Relaxed structures: MgCu2Se2

In MgCu2Se2, every Se atom was replaced by S or Te. Each began in the structure of MgCu2Se2, and the atoms and the lattice relaxed within its symmetry.

MgCu2Se2 (R-3m), relaxed in PBEsol (VASP):
{"group": "R-3m", "cell": {"a": 3.915, "c": 19.961}, "sites": [["Cu", "6c", 0, 0, 0.1343], ["Mg", "3a", 0, 0, 0], ["Se", "6c", 0, 0, 0.2552]]}

MgCu2Se2 (R-3m), relaxed in r2SCAN (VASP):
{"group": "R-3m", "cell": {"a": 3.938, "c": 20.063}, "sites": [["Cu", "6c", 0, 0, 0.1348], ["Mg", "3a", 0, 0, 0], ["Se", "6c", 0, 0, 0.2559]]}

MgCu2S2 (R-3m), relaxed in HSE06 (VASP):
{"group": "R-3m", "cell": {"a": 3.769, "c": 19.472}, "sites": [["Cu", "6c", 0, 0, 0.1332], ["Mg", "3a", 0, 0, 0], ["S", "6c", 0, 0, 0.2557]]}

MgCu2S2 (R-3m), relaxed in PBEsol (VASP):
{"group": "R-3m", "cell": {"a": 3.722, "c": 19.357}, "sites": [["Cu", "6c", 0, 0, 0.1335], ["Mg", "3a", 0, 0, 0], ["S", "6c", 0, 0, 0.2544]]}

MgCu2S2 (R-3m), relaxed in r2SCAN (VASP):
{"group": "R-3m", "cell": {"a": 3.746, "c": 19.433}, "sites": [["Cu", "6c", 0, 0, 0.1341], ["Mg", "3a", 0, 0, 0], ["S", "6c", 0, 0, 0.2552]]}

MgCu2Te2 (R-3m), relaxed in PBEsol (VASP):
{"group": "R-3m", "cell": {"a": 4.222, "c": 20.861}, "sites": [["Cu", "6c", 0, 0, 0.1311], ["Mg", "3a", 0, 0, 0], ["Te", "6c", 0, 0, 0.254]]}

MgCu2Te2 (R-3m), relaxed in r2SCAN (VASP):
{"group": "R-3m", "cell": {"a": 4.26, "c": 20.998}, "sites": [["Cu", "6c", 0, 0, 0.1307], ["Mg", "3a", 0, 0, 0], ["Te", "6c", 0, 0, 0.2539]]}

MgCu2S2 (R-3m), held on the lattice of MgCu2Se2, relaxed in HSE06 (VASP):
{"group": "R-3m", "cell": {"a": 3.962, "c": 20.097}, "sites": [["Cu", "6c", 0, 0, 0.1342], ["Mg", "3a", 0, 0, 0], ["S", "6c", 0, 0, 0.2541]]}

MgCu2S2 (R-3m), held on the lattice of MgCu2Se2, relaxed in PBEsol (VASP):
{"group": "R-3m", "cell": {"a": 3.915, "c": 19.96}, "sites": [["Cu", "6c", 0, 0, 0.1346], ["Mg", "3a", 0, 0, 0], ["S", "6c", 0, 0, 0.2522]]}

MgCu2S2 (R-3m), held on the lattice of MgCu2Se2, relaxed in r2SCAN (VASP):
{"group": "R-3m", "cell": {"a": 3.938, "c": 20.064}, "sites": [["Cu", "6c", 0, 0, 0.1359], ["Mg", "3a", 0, 0, 0], ["S", "6c", 0, 0, 0.2537]]}
